Crystal record: Nb3W3C5 (Cm)

The starting structure is that of Nb6C5 (C2/m), with half of the Nb replaced by W in one ordered arrangement.

PBE: plane-wave DFT (Quantum ESPRESSO), gave the structure
PET-OMat-S: machine-learned potential, relaxed for itself

Computing times, on virtual CPUs of a shared server
Method | k-points | One run
PBE (Quantum ESPRESSO) | 7×7×6 | 3.4 min on 8 CPUs
TPSS (VASP) | 7×7×6 | not given
PET-OMat-S | n/a | under 1 s on 1 CPU
One run is the wall time to compute the 11-atom cell from scratch, at fixed geometry with those k-points, plus any analysis of its bands, orbitals and charges, which differs between methods.

The density of states is a broadened average over interpolated bands, and can be 20% or more from the value at the Fermi level itself. The formation energy's elemental references include diamond-cubic C. The k-mesh alone can make changes of about 3% in the density of states, so its trend here is hardly resolved.

data_Nb3W3C5
_symmetry_space_group_name_H-M 'Cm'
_symmetry_Int_Tables_number 8
_cell_length_a 5.41
_cell_length_b 9.432
_cell_length_c 5.387
_cell_angle_alpha 90
_cell_angle_beta 110.01
_cell_angle_gamma 90
loop_
_atom_site_label
_atom_site_fract_x
_atom_site_fract_y
_atom_site_fract_z
C1 0.5098 0 0.514
C2 0.0084 0.3355 0.9995
C3 0.4962 0.3368 0.4975
Nb1 0.2599 0 0.7372
Nb2 0.2572 0.1731 0.255
W1 0.7277 0 0.2665
W2 0.2395 0.3216 0.7392

At 0 K, PET-OMat-S finds no imaginary vibration at the zone centre.

Property | PBE | PET-OMat-S
Formation energy (eV/atom) | −0.283 | −0.220
Volume per atom (Å³) | 11.74 | 11.83
Bulk modulus (GPa) | n/a | 211
Density of states within 0.4 eV of E_F (states/eV per atom) | 0.42 | n/a

It has no band gap in PBE, and the states at the Fermi level are mainly W d and Nb d.